Relaxed structures: TaNb2P3

One point defect at a time was put into TaNb2P3: Nb vacancy (site 2 of 4); Nb vacancy (site 4 of 4); Ta vacancy (site 1 of 2). The perfect cell has 36 atoms. Its lattice was held, and the atoms relaxed.

TaNb2P3 (Cm), relaxed in PBEsol (VASP):
{"group": "Cm", "cell": {"a": 11.772, "b": 3.313, "c": 9.952, "beta": 106.35}, "sites": [["Nb", "2a", 0.2499, 0, 0.9169], ["Nb", "2a", 0.2501, 0, 0.2496], ["Nb", "2a", 0.4998, 0, 0.8328], ["Nb", "2a", 0.4999, 0, 0.167], ["P", "2a", 0.0821, 0, 0.0275], ["P", "2a", 0.0829, 0, 0.3609], ["P", "2a", 0.0829, 0, 0.6944], ["P", "2a", 0.3324, 0.5, 0.7777], ["P", "2a", 0.3324, 0.5, 0.1107], ["P", "2a", 0.3329, 0.5, 0.444], ["Ta", "2a", 0.0003, 0.5, 0.5003], ["Ta", "2a", 0.2501, 0, 0.5835]]}

A neutral Nb vacancy (site 2 of 4) in TaNb2P3 (Cm), 36-atom cell, spin-polarized, relaxed in PBEsol (VASP):
35
Lattice="-5.8861 -4.969 0.0096 -5.8861 4.969 0.0096 2.7865 0 -9.5535" pbc="T T T"
Nb -6.277 -1.667 -8.759
Nb -6.277 1.667 -8.759
Nb -0.401 0 -8.749
Nb -3.568 -3.336 -7.961
Nb -3.568 3.336 -7.961
Nb -3.573 0 -7.94
P -1.768 -1.668 -7.426
P -7.626 0 -7.416
P -1.768 1.668 -7.426
P -4.928 -1.675 -6.623
P 0.942 0 -6.627
P -4.928 1.675 -6.623
Ta -1.336 0 -5.568
Ta -7.206 -1.66 -5.549
Ta -7.206 1.66 -5.549
Ta -4.499 -3.32 -4.755
Ta -4.45 0 -4.809
Ta -4.499 3.32 -4.755
P -2.662 -1.663 -4.197
P -8.581 0 -4.243
P -2.662 1.663 -4.197
P -0.049 0 -3.453
P -5.839 -1.632 -3.416
P -5.839 1.632 -3.416
Nb -8.138 -1.629 -2.371
Nb -8.138 1.629 -2.371
Nb -5.406 -3.308 -1.579
Nb -5.406 3.308 -1.579
Nb -5.384 0 -1.532
P -3.541 -1.645 -1.087
P -3.541 1.645 -1.087
P -9.511 0 -1.038
P -6.769 -1.668 -0.266
P -0.972 0 -0.295
P -6.769 1.668 -0.266

A neutral Nb vacancy (site 4 of 4) in TaNb2P3 (Cm), 36-atom cell, spin-polarized, relaxed in PBEsol (VASP):
35
Lattice="-5.8861 -4.969 0.0096 -5.8861 4.969 0.0096 2.7865 0 -9.5535" pbc="T T T"
Nb -6.277 -1.628 -8.747
Nb -6.277 1.628 -8.747
Nb -3.551 -3.308 -7.94
Nb -3.532 0 -7.886
Nb -3.551 3.308 -7.94
P -1.682 -1.646 -7.459
P -1.682 1.646 -7.459
P -7.654 0 -7.407
P 0.876 0 -6.671
P -4.923 -1.671 -6.634
P -4.923 1.671 -6.634
Ta -7.209 -1.667 -5.572
Ta -1.335 0 -5.568
Ta -7.209 1.667 -5.572
Ta -4.502 -3.339 -4.785
Ta -4.504 0 -4.767
Ta -4.502 3.339 -4.785
P -2.705 -1.669 -4.238
P -8.561 0 -4.225
P -2.705 1.669 -4.238
P -5.855 -1.672 -3.438
P 0.012 0 -3.443
P -5.855 1.672 -3.438
Nb -8.135 -1.66 -2.36
Nb -2.264 0 -2.38
Nb -8.135 1.66 -2.36
Nb -5.422 -3.316 -1.574
Nb -5.371 0 -1.622
Nb -5.422 3.316 -1.574
P -9.505 0 -1.059
P -3.579 -1.662 -1.01
P -3.579 1.662 -1.01
P -0.966 0 -0.272
P -6.761 -1.627 -0.228
P -6.761 1.627 -0.228

A neutral Ta vacancy (site 1 of 2) in TaNb2P3 (Cm), 36-atom cell, relaxed in PBEsol (VASP):
35
Lattice="-5.8861 -4.969 0.0096 -5.8861 4.969 0.0096 2.7865 0 -9.5535" pbc="T T T"
Nb -0.381 0 -8.765
Nb -6.274 -1.659 -8.729
Nb -6.274 1.659 -8.729
Nb -3.58 0 -7.972
Nb -3.567 -3.31 -7.939
Nb -3.567 3.31 -7.939
P -1.753 -1.637 -7.42
P -7.623 0 -7.356
P -1.753 1.637 -7.42
P -4.893 -1.623 -6.607
P 0.942 0 -6.643
P -4.893 1.623 -6.607
Ta -1.33 0 -5.557
Ta -7.179 -1.725 -5.526
Ta -7.179 1.725 -5.526
Ta -4.504 -3.327 -4.775
Ta -4.504 3.327 -4.775
P -2.769 -1.657 -4.255
P -8.549 0 -4.264
P -2.769 1.657 -4.255
P -5.804 -1.621 -3.428
P 0.023 0 -3.441
P -5.804 1.621 -3.428
Nb -8.12 -1.664 -2.4
Nb -2.241 0 -2.392
Nb -8.12 1.664 -2.4
Nb -5.42 -3.31 -1.591
Nb -5.43 0 -1.569
Nb -5.42 3.31 -1.591
P -3.595 -1.647 -1.064
P -3.595 1.647 -1.064
P -9.473 0 -1.037
P -6.804 -1.666 -0.264
P -0.889 0 -0.262
P -6.804 1.666 -0.264
